Tetragonal Yb2Eu2Bi2O from first principles

This crystal was built from Eu4Bi2O (I4/mmm) by making a 1 + 1 superlattice of Eu and Yb (110) planes.

How was it computed?
We optimised the atoms and lattice with plane-wave PBEsol in VASP, keeping the symmetry. We then ran r2SCAN (VASP) on the result. For comparison we relaxed it with the machine-learned potential SevenNet-l3i5.

Computing times, on virtual CPUs of a shared AMD EPYC server
Method | k-points | One run
PBEsol (VASP) | 8×8×8 | 2.3 min on 16 CPUs
r2SCAN (VASP) | 8×8×8 | 11 min on 8 CPUs
TASK (VASP) | 8×8×8 | 38 min on 8 CPUs
HSE06 (VASP) | 5×5×5 | 1.8 h on 16 CPUs
SevenNet-l3i5 | n/a | under 1 s on 1 CPU
One run is the wall time to compute the 7-atom cell from scratch, at fixed geometry with those k-points, plus any analysis of its bands, orbitals and charges, which differs between methods.

PBEsol: The 4f electrons are frozen in the core as in Yb2+, so there are no 4f levels or moments; without U the 4f levels lie too near the Fermi level. r2SCAN: The 4f electrons are frozen in the core as in Yb2+, so there are no 4f levels or moments; without U the 4f levels lie too near the Fermi level. PBEsol (VASP): With the Yb_2 pseudopotential, volumes can be far from those in all-electron runs with the same functional: YbO's is 5% smaller and YbF2's over 10% smaller, while YbS's is 4% larger. The density of states is a broadened average over interpolated bands, and can be 20% or more from the value at the Fermi level itself. Bulk Yb2Eu2Bi2O (1 + 1 superlattice) was computed with parallel spins. At its relaxed geometry under PBEsol, one antiparallel start ends about 20 meV per magnetic atom higher, and no other order was tried.

Where are the atoms?
Tetragonal, I4/mmm (No. 139), with a = 4.661 Å, c = 16.510 Å
O 2a (0, 0, 0)
Yb 4c (0, 1/2, 0)
Eu 4e (0, 0, 0.1625)
Bi 4e (0, 0, 0.3631)

What is known of its stability?
At 0 K, SevenNet-l3i5 finds a vibration that is very soft or unstable.

What does the calculation predict?
Property | PBEsol | SevenNet-l3i5 | r2SCAN
Formation energy (eV/atom) | −1.711 | −1.592 | n/a
Spin moment per atom (μB) | 2.00 | n/a | 2.00
Volume per atom (Å³) | 25.62 | 27.63 | n/a
Bulk modulus (GPa) | n/a | 49 | n/a
Density of states within 0.4 eV of E_F (states/eV per atom) | 1.85 | n/a | 1.50

It has no band gap in PBEsol, and the states at the Fermi level are mainly Eu f.